Relaxed structures: Zn4Se3Te

In Zn4Se3Te, one Te atom in 4 was replaced by Sb or Bi. All runs used one cell of 32 atoms, in which the atoms and the lattice relaxed.

Zn4Se3Te (Amm2), relaxed in r2SCAN+D4:
{"group": "Amm2", "cell": {"a": 4.076, "b": 8.147, "c": 11.505}, "sites": [["Se", "2a", 0, 0, 0.625], ["Se", "4e", 0.5, 0.2486, 0.3749], ["Te", "2a", 0, 0, 0.1254], ["Zn", "2b", 0.5, 0, 0.5012], ["Zn", "2b", 0.5, 0, 0.9894], ["Zn", "4d", 0, 0.24, 0.7546]]}

Zn4Se3Te (Amm2), relaxed in HSE06:
{"group": "Amm2", "cell": {"a": 4.114, "b": 8.226, "c": 11.625}, "sites": [["Se", "2a", 0, 0, 0.625], ["Se", "4e", 0.5, 0.2488, 0.3749], ["Te", "2a", 0, 0, 0.1254], ["Zn", "2b", 0.5, 0, 0.5012], ["Zn", "2b", 0.5, 0, 0.9896], ["Zn", "4d", 0, 0.2401, 0.7545]]}

Sb substituting for Te in Zn4Se3Te (Amm2), 1 in 4, relaxed in r2SCAN:
{"group": "Cmm2", "cell": {"a": 8.081, "b": 16.39, "c": 11.653}, "sites": [["Sb", "2a", 0, 0, 0.8704], ["Se", "2a", 0, 0, 0.3741], ["Se", "2b", 0, 0.5, 0.3744], ["Se", "4e", 0, 0.2513, 0.8734], ["Se", "8f", 0.2493, 0.3737, 0.1253], ["Se", "8f", 0.2499, 0.3753, 0.6235], ["Te", "2b", 0, 0.5, 0.8754], ["Te", "4e", 0, 0.2496, 0.3743], ["Zn", "4c", 0.25, 0.25, 0.5111], ["Zn", "4c", 0.25, 0.25, 0.9975], ["Zn", "4d", 0.242, 0, 0.0143], ["Zn", "4d", 0.2499, 0, 0.4994], ["Zn", "4e", 0, 0.12, 0.2459], ["Zn", "4e", 0, 0.1285, 0.7478], ["Zn", "4e", 0, 0.3704, 0.7443], ["Zn", "4e", 0, 0.3797, 0.2472]]}

Sb substituting for Te in Zn4Se3Te (Amm2), 1 in 4, relaxed in PBEsol:
{"group": "Cmm2", "cell": {"a": 8.026, "b": 16.291, "c": 11.584}, "sites": [["Sb", "2a", 0, 0, 0.8701], ["Se", "2a", 0, 0, 0.374], ["Se", "2b", 0, 0.5, 0.3744], ["Se", "4e", 0, 0.2513, 0.8733], ["Se", "8f", 0.2491, 0.3736, 0.1252], ["Se", "8f", 0.25, 0.3755, 0.6236], ["Te", "2b", 0, 0.5, 0.8756], ["Te", "4e", 0, 0.2495, 0.3743], ["Zn", "4c", 0.25, 0.25, 0.5114], ["Zn", "4c", 0.25, 0.25, 0.9975], ["Zn", "4d", 0.2419, 0, 0.0144], ["Zn", "4d", 0.2499, 0, 0.4993], ["Zn", "4e", 0, 0.12, 0.2458], ["Zn", "4e", 0, 0.1288, 0.7477], ["Zn", "4e", 0, 0.3706, 0.7445], ["Zn", "4e", 0, 0.3797, 0.2473]]}

Sb substituting for Te in Zn4Se3Te (Amm2), 1 in 4, relaxed in r2SCAN+D4:
{"group": "Cmm2", "cell": {"a": 8.045, "b": 16.328, "c": 11.611}, "sites": [["Sb", "2a", 0, 0, 0.8702], ["Se", "2a", 0, 0, 0.3741], ["Se", "2b", 0, 0.5, 0.3744], ["Se", "4e", 0, 0.2513, 0.8734], ["Se", "8f", 0.2492, 0.3736, 0.1252], ["Se", "8f", 0.2499, 0.3754, 0.6235], ["Te", "2b", 0, 0.5, 0.8756], ["Te", "4e", 0, 0.2496, 0.3742], ["Zn", "4c", 0.25, 0.25, 0.5114], ["Zn", "4c", 0.25, 0.25, 0.9975], ["Zn", "4d", 0.2418, 0, 0.0143], ["Zn", "4d", 0.2499, 0, 0.4994], ["Zn", "4e", 0, 0.12, 0.2458], ["Zn", "4e", 0, 0.1287, 0.7478], ["Zn", "4e", 0, 0.3705, 0.7444], ["Zn", "4e", 0, 0.3798, 0.2472]]}

Sb substituting for Te in Zn4Se3Te (Amm2), 1 in 4, relaxed in HSE06:
{"group": "Cmm2", "cell": {"a": 8.1, "b": 16.515, "c": 11.758}, "sites": [["Sb", "2a", 0, 0, 0.8682], ["Se", "2a", 0, 0, 0.3739], ["Se", "2b", 0, 0.5, 0.3741], ["Se", "4e", 0, 0.2515, 0.8732], ["Se", "8f", 0.2494, 0.3734, 0.1254], ["Se", "8f", 0.2498, 0.3753, 0.623], ["Te", "2b", 0, 0.5, 0.8745], ["Te", "4e", 0, 0.2496, 0.3742], ["Zn", "4c", 0.25, 0.25, 0.511], ["Zn", "4c", 0.25, 0.25, 0.997], ["Zn", "4d", 0.2416, 0, 0.0174], ["Zn", "4d", 0.25, 0, 0.4993], ["Zn", "4e", 0, 0.1203, 0.2468], ["Zn", "4e", 0, 0.1291, 0.7473], ["Zn", "4e", 0, 0.37, 0.7438], ["Zn", "4e", 0, 0.3796, 0.2478]]}

Bi substituting for Te in Zn4Se3Te (Amm2), 1 in 4, relaxed in r2SCAN:
{"group": "Cmm2", "cell": {"a": 8.09, "b": 16.429, "c": 11.682}, "sites": [["Bi", "2a", 0, 0, 0.8694], ["Se", "2a", 0, 0, 0.374], ["Se", "2b", 0, 0.5, 0.3742], ["Se", "4e", 0, 0.2521, 0.8736], ["Se", "8f", 0.2487, 0.3732, 0.1262], ["Se", "8f", 0.2488, 0.3751, 0.6226], ["Te", "2b", 0, 0.5, 0.8753], ["Te", "4e", 0, 0.249, 0.3744], ["Zn", "4c", 0.25, 0.25, 0.5104], ["Zn", "4c", 0.25, 0.25, 0.9976], ["Zn", "4d", 0.2472, 0, 0.0177], ["Zn", "4d", 0.2499, 0, 0.499], ["Zn", "4e", 0, 0.1199, 0.246], ["Zn", "4e", 0, 0.1318, 0.7446], ["Zn", "4e", 0, 0.3707, 0.7444], ["Zn", "4e", 0, 0.3792, 0.2483]]}

Bi substituting for Te in Zn4Se3Te (Amm2), 1 in 4, relaxed in PBEsol:
{"group": "Cmm2", "cell": {"a": 8.036, "b": 16.328, "c": 11.613}, "sites": [["Bi", "2a", 0, 0, 0.8692], ["Se", "2a", 0, 0, 0.3739], ["Se", "2b", 0, 0.5, 0.3743], ["Se", "4e", 0, 0.2521, 0.8735], ["Se", "8f", 0.2485, 0.373, 0.1262], ["Se", "8f", 0.2489, 0.3753, 0.6226], ["Te", "2b", 0, 0.5, 0.8754], ["Te", "4e", 0, 0.2489, 0.3744], ["Zn", "4c", 0.25, 0.25, 0.5105], ["Zn", "4c", 0.25, 0.25, 0.9976], ["Zn", "4d", 0.2473, 0, 0.0179], ["Zn", "4d", 0.2498, 0, 0.4989], ["Zn", "4e", 0, 0.1198, 0.2458], ["Zn", "4e", 0, 0.1321, 0.7443], ["Zn", "4e", 0, 0.3709, 0.7445], ["Zn", "4e", 0, 0.3791, 0.2486]]}

Bi substituting for Te in Zn4Se3Te (Amm2), 1 in 4, relaxed in r2SCAN+D4:
{"group": "Cmm2", "cell": {"a": 8.053, "b": 16.371, "c": 11.639}, "sites": [["Bi", "2a", 0, 0, 0.8689], ["Se", "2a", 0, 0, 0.3739], ["Se", "2b", 0, 0.5, 0.3743], ["Se", "4e", 0, 0.2522, 0.8736], ["Se", "8f", 0.2487, 0.3731, 0.1261], ["Se", "8f", 0.2489, 0.3752, 0.6225], ["Te", "2b", 0, 0.5, 0.8753], ["Te", "4e", 0, 0.249, 0.3743], ["Zn", "4c", 0.25, 0.25, 0.5106], ["Zn", "4c", 0.25, 0.25, 0.9977], ["Zn", "4d", 0.2471, 0, 0.0179], ["Zn", "4d", 0.2498, 0, 0.499], ["Zn", "4e", 0, 0.1199, 0.2459], ["Zn", "4e", 0, 0.132, 0.7446], ["Zn", "4e", 0, 0.3707, 0.7444], ["Zn", "4e", 0, 0.3792, 0.2485]]}

Bi substituting for Te in Zn4Se3Te (Amm2), 1 in 4, relaxed in HSE06:
{"group": "Cmm2", "cell": {"a": 8.102, "b": 16.549, "c": 11.796}, "sites": [["Bi", "2a", 0, 0, 0.8664], ["Se", "2a", 0, 0, 0.3738], ["Se", "2b", 0, 0.5, 0.3742], ["Se", "4e", 0, 0.2523, 0.8734], ["Se", "8f", 0.2487, 0.375, 0.6221], ["Se", "8f", 0.2488, 0.3729, 0.1263], ["Te", "2b", 0, 0.5, 0.875], ["Te", "4e", 0, 0.249, 0.3741], ["Zn", "4c", 0.25, 0.25, 0.5102], ["Zn", "4c", 0.25, 0.25, 0.9972], ["Zn", "4d", 0.2458, 0, 0.0207], ["Zn", "4d", 0.2498, 0, 0.4991], ["Zn", "4e", 0, 0.1201, 0.2467], ["Zn", "4e", 0, 0.1323, 0.7441], ["Zn", "4e", 0, 0.3705, 0.7441], ["Zn", "4e", 0, 0.3791, 0.249]]}
